Relaxed structures: Ag2Cr2SiS6

In Ag2Cr2SiS6, one S atom in 18 (3-fold site) was replaced by P, Br or I. All runs used one cell of 33 atoms, in which the atoms and the lattice relaxed.

P substituting for S (3-fold site) in Ag2Cr2SiS6 (C2/m), 1 in 18, spin-polarized, not the ground state, relaxed in r2SCAN:
33
Lattice="2.3222 -5.1575 7.1326 2.3222 5.1575 7.1326 -6.6603 0 6.3214" pbc="T T T"
Si -0.524 0 3.506
S -4.598 0 4.373
S -1.509 -1.693 4.689
S -1.509 1.693 4.689
S 1.566 -3.447 4.86
P 1.321 0 4.875
S 1.566 3.447 4.86
Ag 0.504 -1.4 6.743
Ag 0.504 1.4 6.743
S -2.749 0 8.773
S 0.052 -1.702 9.121
S 0.052 1.702 9.121
S 3.027 -3.501 9.402
S 3.027 3.501 9.402
Cr -3.972 -1.617 9.96
Cr -3.972 1.617 9.96
Cr -1.051 -3.472 10.304
Si -0.987 0 10.284
Cr -1.051 3.472 10.304
Cr 1.913 -1.724 10.601
Cr 1.913 1.724 10.601
S -2.128 -1.646 11.448
S -2.128 1.646 11.448
S 0.744 0 11.759
Ag -4.212 -3.618 13.415
Ag -4.212 3.618 13.415
Ag -2.101 -1.496 13.866
Ag -2.101 1.496 13.866
S -3.497 0 15.71
S -0.647 -1.666 15.941
S -0.647 1.666 15.941
S 2.465 0 16.243
Si -1.662 0 17.137

P substituting for S (3-fold site) in Ag2Cr2SiS6 (C2/m), 1 in 18, spin-polarized, not the ground state, relaxed in PBEsol:
33
Lattice="2.2404 -5.0814 7.0106 2.2404 5.0814 7.0106 -6.6348 0 6.2813" pbc="T T T"
Si -0.529 0 3.446
S -4.53 0 4.364
S -1.499 -1.686 4.646
S -1.499 1.686 4.646
P 1.322 0 4.809
Ag 0.412 -1.399 6.624
Ag 0.412 1.399 6.624
S -2.79 0 8.652
S -0.015 -1.696 8.979
S -0.015 1.696 8.979
S 2.924 -3.446 9.245
S 2.924 3.446 9.245
Cr -3.988 -1.559 9.854
Cr -3.988 1.559 9.854
Cr -1.117 -3.424 10.161
Si -1.031 0 10.154
Cr -1.117 3.424 10.161
Cr 1.823 -1.7 10.432
Cr 1.823 1.7 10.432
S -5.092 -3.375 11.038
S -5.092 3.375 11.038
S -2.168 -1.636 11.314
S -2.168 1.636 11.314
S 0.71 0 11.6
Ag -4.306 -3.581 13.257
Ag -4.306 3.581 13.257
Ag -2.331 -1.45 13.698
Ag -2.331 1.45 13.698
S -3.601 0 15.491
S -0.77 -1.672 15.7
S -0.77 1.672 15.7
S 2.281 0 15.965
Si -1.753 0 16.897

P substituting for S (3-fold site) in Ag2Cr2SiS6 (C2/m), 1 in 18, spin-polarized, not the ground state, relaxed in r2SCAN+rVV10:
33
Lattice="2.3881 -5.1348 7.1028 2.3881 5.1348 7.1028 -6.5445 0 6.1958" pbc="T T T"
Si -0.495 0 3.484
S -1.487 -1.683 4.667
S -1.487 1.683 4.667
S 1.583 -3.427 4.845
P 1.356 0 4.832
S 1.583 3.427 4.845
Ag 0.61 -1.405 6.693
Ag 0.61 1.405 6.693
S -2.592 0 8.634
S 0.185 -1.698 9.056
S 0.185 1.698 9.056
S 3.135 -3.48 9.352
S 3.135 3.48 9.352
Cr -3.828 -1.611 9.811
Cr -3.828 1.611 9.811
Cr -0.93 -3.456 10.215
Si -0.867 0 10.196
Cr -0.93 3.456 10.215
Cr 2.014 -1.719 10.559
Cr 2.014 1.719 10.559
S -2.022 -1.639 11.336
S -2.022 1.639 11.336
S 0.835 0 11.712
Ag -4.007 -3.622 13.247
Ag -4.007 3.622 13.247
Ag -1.947 -1.502 13.746
Ag -1.947 1.502 13.746
S -3.287 0 15.547
S -0.423 -1.653 15.781
S -0.423 1.653 15.781
S 2.66 0 16.129
Si -1.456 0 16.972
S 0.223 0 18.512

Br substituting for S (3-fold site) in Ag2Cr2SiS6 (C2/m), 1 in 18, spin-polarized, not the ground state, relaxed in r2SCAN:
33
Lattice="1.8514 -5.1949 7.1561 1.8514 5.1949 7.1561 -7.2188 0 6.958" pbc="T T T"
Si -0.836 0 3.356
S -1.613 -1.674 4.724
S -4.731 0 4.705
S -1.613 1.674 4.724
Ag -1.262 -1.532 7.067
Ag -1.262 1.532 7.067
S -0.744 -1.685 9.376
S -3.657 0 9.354
S 2.398 0 9.449
S -0.744 1.685 9.376
S 2.294 -3.536 9.529
S 2.294 3.536 9.529
Cr -1.772 -3.504 10.592
Cr -4.733 -1.719 10.598
Si -1.721 0 10.623
Cr -4.733 1.719 10.598
Cr -1.772 3.504 10.592
Cr 1.27 -1.686 10.698
Cr 1.27 1.686 10.698
S -5.781 -3.51 11.824
S -5.781 3.51 11.824
S -2.72 -1.714 11.85
S -2.72 1.714 11.85
S 0.148 0 11.954
Br -5.728 0 12.221
Ag -5.24 -3.64 14.135
Ag -5.24 3.64 14.135
Ag -2.386 -1.656 14.181
Ag -2.386 1.656 14.181
S 1.121 0 16.374
S -1.95 -1.704 16.496
S -1.95 1.704 16.496
Si -2.951 0 17.742

Br substituting for S (3-fold site) in Ag2Cr2SiS6 (C2/m), 1 in 18, spin-polarized, not the ground state, relaxed in PBEsol:
33
Lattice="1.7452 -5.13 7.0652 1.7452 5.13 7.0652 -7.2052 0 6.9733" pbc="T T T"
Si -0.833 0 3.36
S -1.622 -1.672 4.703
S -4.676 0 4.721
S -1.622 1.672 4.703
Ag -1.324 -1.502 7.018
Ag -1.324 1.502 7.018
S -0.861 -1.68 9.304
S -3.758 0 9.295
S 2.213 0 9.324
S -0.861 1.68 9.304
S 2.136 -3.472 9.407
S 2.136 3.472 9.407
Cr -1.867 -3.467 10.514
Cr -4.795 -1.695 10.534
Si -1.825 0 10.544
Cr -4.795 1.695 10.534
Cr -1.867 3.467 10.514
Cr 1.132 -1.659 10.581
Cr 1.132 1.659 10.581
S -5.82 -3.451 11.768
S -2.807 -1.703 11.764
S 0.057 0 11.844
S -2.807 1.703 11.764
S -5.82 3.451 11.768
Br -5.809 0 12.112
Ag -5.35 -3.614 14.059
Ag -2.516 -1.615 14.069
Ag -2.516 1.615 14.069
Ag -5.35 3.614 14.059
S 0.882 0 16.213
S -2.127 -1.693 16.362
S -2.127 1.693 16.362
Si -3.11 0 17.602

I substituting for S (3-fold site) in Ag2Cr2SiS6 (C2/m), 1 in 18, spin-polarized, not the ground state, relaxed in r2SCAN:
33
Lattice="1.7762 -5.2125 7.1573 1.7762 5.2125 7.1573 -7.3155 0 7.0591" pbc="T T T"
Si -0.891 0 3.371
S -1.671 -1.688 4.732
S -4.766 0 4.74
S -1.671 1.688 4.732
Ag -1.357 -1.538 7.083
Ag -1.357 1.538 7.083
S -0.88 -1.687 9.401
S -3.812 0 9.449
S -0.88 1.687 9.401
S 2.173 -3.55 9.549
S 2.267 0 9.459
S 2.173 3.55 9.549
Cr -1.899 -3.517 10.615
Cr -1.899 3.517 10.615
Cr -4.854 -1.741 10.691
Cr 1.15 -1.691 10.711
Si -1.841 0 10.662
Cr -4.854 1.741 10.691
Cr 1.15 1.691 10.711
S -5.896 -3.537 11.917
S -2.815 -1.733 11.895
S -2.815 1.733 11.895
S -5.896 3.537 11.917
S 0.04 0 11.971
I -5.843 0 12.61
Ag -5.4 -3.664 14.244
Ag -2.533 -1.7 14.231
Ag -2.533 1.7 14.231
Ag -5.4 3.664 14.244
S 0.913 0 16.393
S -2.174 -1.709 16.556
S -2.174 1.709 16.556
Si -3.161 0 17.819

I substituting for S (3-fold site) in Ag2Cr2SiS6 (C2/m), 1 in 18, spin-polarized, not the ground state, relaxed in PBEsol:
33
Lattice="1.7052 -5.1425 7.0612 1.7052 5.1425 7.0612 -7.2668 0 7.0248" pbc="T T T"
Si -0.882 0 3.352
S -1.666 -1.678 4.693
S -4.7 0 4.727
S -1.666 1.678 4.693
Ag -1.346 -1.5 7.009
Ag -1.346 1.5 7.009
S -0.936 -1.682 9.304
S 2.136 0 9.323
S -0.936 1.682 9.304
S 2.072 -3.488 9.42
S -3.857 0 9.351
S 2.072 3.488 9.42
Cr -1.944 -3.477 10.506
Cr -1.944 3.477 10.506
Cr -4.865 -1.711 10.587
Cr 1.064 -1.665 10.58
Si -1.893 0 10.552
Cr -4.865 1.711 10.587
Cr 1.064 1.665 10.58
S -5.891 -3.472 11.813
S -2.855 -1.721 11.774
S -0.004 0 11.841
S -2.855 1.721 11.774
S -5.891 3.472 11.813
I -5.863 0 12.458
Ag -5.437 -3.627 14.113
Ag -2.614 -1.641 14.084
Ag -2.614 1.641 14.084
Ag -5.437 3.627 14.113
S 0.761 0 16.194
S -2.263 -1.697 16.379
S -2.263 1.697 16.379
Si -3.234 0 17.631
